Crystal record: Fe2Ru9Ag (P4/mmm)

Fe2Ru9Ag was built from Fe2Ni9Cu (P4/mmm) by replacing Ni by Ru, then replacing Cu by Ag.

Structure relaxed by r2SCAN in the program VASP. Also run on that structure: rMS-RPBEl (VASP). Relaxed separately: PBEsol (VASP) and the machine-learned potential PET-OMat-S.

Computing times, on virtual CPUs of a shared Intel Xeon server
Method | k-points | One run
r2SCAN (VASP) | 8×8×3 | not given
PBEsol (VASP) | 8×8×3 | not given
rMS-RPBEl (VASP) | 8×8×3 | not given
PET-OMat-S | n/a | under 1 s on 1 CPU
PBEsol+DMFT (w2dynamics) | 10×10×4 | 17 min on 16 CPUs
One run is the wall time to compute the 12-atom cell from scratch, at fixed geometry with those k-points, plus any analysis of its bands, orbitals and charges, which differs between methods. DMFT's k-points and times are for primitive cells, which can have fewer atoms, and one run covers its bands and all the iterations of its loop.

r2SCAN tends to overstate a metal's moments. rMS-RPBEl is a regularised meta-GGA “made simple”, meant for molecules on metals. The density of states is a broadened average over interpolated bands, and can be 20% or more from the value at the Fermi level itself. The spins were started parallel, and another order may lie lower. The k-mesh alone can make changes of about 3% in the density of states, so its trend here is hardly resolved.

The crystal is tetragonal (P4/mmm). Its primitive cell in POSCAR format:
Fe2Ru9Ag
1.0
-3.8008 0 0
0 -3.8008 0
0 0 11.3648
Fe Ru Ag
2 9 1
Direct
0 0 0.3351
0 0 0.6649
0.5 0.5 0
0 0.5 0.5
0.5 0 0.5
0.5 0.5 0.3363
0.5 0.5 0.6637
0 0.5 0.1765
0 0.5 0.8235
0.5 0 0.1765
0.5 0 0.8235
0 0 0

Property | Method and value
Formation energy (eV/atom) | PBEsol gives 0.271, PET-OMat-S gives 0.294
Spin moment per atom (μB) | PBEsol gives 0.08, rMS-RPBEl gives 0.07
Volume per atom (Å³) | PBEsol gives 13.11, PET-OMat-S gives 13.60
Bulk modulus (GPa) | PET-OMat-S gives 235
Density of states within 0.4 eV of E_F (states/eV per atom) | PBEsol gives 1.15, rMS-RPBEl gives 1.08

Dynamical mean-field theory (PBEsol+DMFT in w2dynamics; U = 6.6 eV and J = 0.82 eV on Fe d; U = 4.7 eV and J = 0.62 eV on Ru d) describes the paramagnet at 600 K. Such results depend on U and J. The paramagnet is a Fermi liquid. It has a mass enhancement of 1.5 and unscreened d moments of up to 0.9 μB.

At 0 K, PET-OMat-S finds no imaginary vibration in a supercell of 48 atoms. In r2SCAN it is unstable against its elements.